Computed properties of In3Ga2AlAs6 (P-4m2)

The starting structure is that of InGaAs2 (P-4m2), with 1/3 of the Ga replaced by Al in one ordered arrangement.

PBEsol: plane-wave DFT (VASP), gave the structure
HSE03: hybrid DFT (VASP), at the PBEsol geometry
PET-OMAD-S+D3(BJ): machine-learned potential, relaxed for itself
PBE+D3(BJ): plane-wave DFT (GPAW), at the PBEsol geometry

Computing times, on virtual CPUs of a shared server
Method | k-points | One run
PBEsol (VASP) | 6×6×2 | not given
PBE+D3(BJ) (GPAW) | 6×6×2 | 2.9 min on 2 CPUs
HSE03 (VASP) | 3×3×1 | not given
PET-OMAD-S+D3(BJ) | n/a | under 1 s on 1 CPU
One run is the wall time to compute the 12-atom cell from scratch, at fixed geometry with those k-points, plus any analysis of its bands, orbitals and charges, which differs between methods.

Tetragonal, P-4m2 (No. 115), with a = 4.153 Å, c = 17.649 Å
Al 1b (1/2, 1/2, 0)
Ga 2f (1/2, 1/2, 0.3332)
As 2g (1/2, 0, 0.0764), 2g (0, 1/2, 0.2565), 2g (1/2, 0, 0.4100)
In 2e (0, 0, 0.1665), 1d (0, 0, 1/2)

Al has 4 As at 2.48 Å; In has 4 As at 2.61 to 2.62 Å; Ga has 4 As at 2.48 Å.

Property | Method and value
Band gap (eV) | PBEsol gives 0.09, HSE03 gives 0.82, PBE+D3(BJ) gives 0.19
Formation energy (eV/atom) | PBEsol gives −0.255, PET-OMAD-S+D3(BJ) gives −0.196
Volume per atom (Å³) | PBEsol gives 25.37, PET-OMAD-S+D3(BJ) gives 24.63
Bulk modulus (GPa) | PET-OMAD-S+D3(BJ) gives 64
Highest TO phonon at Γ (cm⁻¹) | PBEsol gives 355, PET-OMAD-S+D3(BJ) gives 363

The PBEsol gap is so narrow that the bands may be crossed or inverted. The tight-binding model GFN1-xTB has no result, as it failed a test of convergence.

At 0 K, PBEsol finds no imaginary vibration at the zone centre.